Monoclinic Ta2WSnS8 from first principles

The starting structure is that of WS2 (P6_3/mmc), with 1/2 of the W replaced by Ta and 1/4 of the W replaced by Sn in one ordered arrangement.

The geometry is from r2SCAN+D3(BJ) (VASP, 450 eV cutoff) under symmetry constraints.

Computing times, on virtual CPUs of a shared Intel Xeon server
Method | k-points | One run
r2SCAN+D3(BJ) (VASP) | 10×6×10 | not given
r2SCAN+D3(BJ) (GPAW) | 10×6×10 | 49 min on 8 CPUs
One run is the wall time to compute the 12-atom cell from scratch, at fixed geometry with those k-points, plus any analysis of its bands, orbitals and charges, which differs between methods.

The formation energy's elemental references include the S8 molecule. The density of states is a broadened average over interpolated bands, and can be 20% or more from the value at the Fermi level itself.

The crystal is monoclinic (Cm). Its primitive cell in POSCAR format:
Ta2WSnS8
1.0
0 3.3588 0
-1.2058 0 5.7224
11.3127 -1.6794 5.411
S Sn Ta W
8 1 2 1
Direct
0.6861 0.6427 0.3722
0.4401 0.2436 0.8801
0.5635 0.7677 0.127
0.3106 0.3753 0.6212
0.1876 0.1518 0.3751
0.9407 0.707 0.8813
0.0628 0.2767 0.1256
0.8088 0.8346 0.6176
0.3741 0.9584 0.7481
0.8759 0.4551 0.7517
0.6252 0.0464 0.2504
0.1248 0.5407 0.2495

Method | Formation energy (eV/atom) | Volume per atom (Å³) | Density of states within 0.4 eV of E_F (states/eV per atom)
r2SCAN+D3(BJ) | −0.846 | 19.95 | 0.34

It has no band gap in r2SCAN+D3(BJ).